TaNi2Cu (Pmmm)

This crystal was modelled from WPt2Cu (Pmmm) by replacing W by Ta, then replacing Pt by Ni.

Method
Our DFT code relaxed the cell in r2SCAN, with our DFT code's soft PAW datasets, plane waves to 500 eV, Gaussian smearing of 0.1 eV. A copy was also relaxed with the hybrid HSE06 (our DFT code) and PBEsol (our DFT code).

Computing times, on virtual CPUs of a shared Intel Xeon server
Method | k-points | One run
r2SCAN (our DFT code) | 13×10×7 | 77 s on 1 CPU
PBEsol (our DFT code) | 13×10×7 | 60 s on 1 CPU
SCAN (VASP) | 13×10×7 | not given
OFR2 (VASP) | 13×10×7 | not given
HSE06 (our DFT code) | 11×8×6 | 91 s on 2 CPUs
RPA@r2SCAN (VASP) | n/a | not given
One run is the wall time to compute the 4-atom cell from scratch, at fixed geometry with those k-points, plus any analysis of its bands, orbitals and charges, which differs between methods. The RPA's time for a cell covers about twenty starts of its program, on the primitive cell and several k-meshes, which count as one run.

The properties listed below are for a state with no moment on Ni. HSE06 tends to make a metal's bands too wide and its moments too large, so a GGA is often nearer to measurement. The density of states is a broadened average over interpolated bands, and can be 20% or more from the value at the Fermi level itself.

Structure
The crystal is orthorhombic (Pmmm). Its primitive cell in fractional coordinates:
a, b, c = 2.712, 3.365, 5.476 Å; α, β, γ = 90°, 90°, 90°
Cu 0 0 0.5
Ta 0 0 0
Ni 0.5 0.5 0.2718
Ni 0.5 0.5 0.7282

Stability
At 0 K, r2SCAN finds no imaginary vibration at the zone centre. The RPA's numerical error is about 5 meV per atom in a crystal with a clear gap and 15 in one without, or at times three times that, so it doesn't resolve smaller differences. Its formation energies count from magnetic elements whose own energies can be 0.1 to 0.2 eV per atom off. In RPA@r2SCAN (VASP), at the r2SCAN geometry, this crystal's formation energy from the elements is −0.110 eV/atom.

Properties
Property | Method and value
Formation energy (eV/atom) | r2SCAN gives −0.106, HSE06 gives −0.050, PBEsol gives −0.143
Volume per atom (Å³) | r2SCAN gives 12.49, HSE06 gives 12.60, PBEsol gives 12.36
Bulk modulus (GPa) | HSE06 gives 196, PBEsol gives 216
Density of states at E_F (states/eV per atom) | r2SCAN gives 0.69, HSE06 gives 0.54, PBEsol gives 0.73
Shear modulus (GPa) | HSE06 gives 52, PBEsol gives 63
Debye temperature from elasticity (K) | HSE06 gives 302, PBEsol gives 330

It has no band gap in r2SCAN, and the states at the Fermi level are mainly Ni d and Ta d. It has none in HSE06 either. The machine-learned potential MACE-MPA-0 has no result, as it relaxes the crystal to another structure.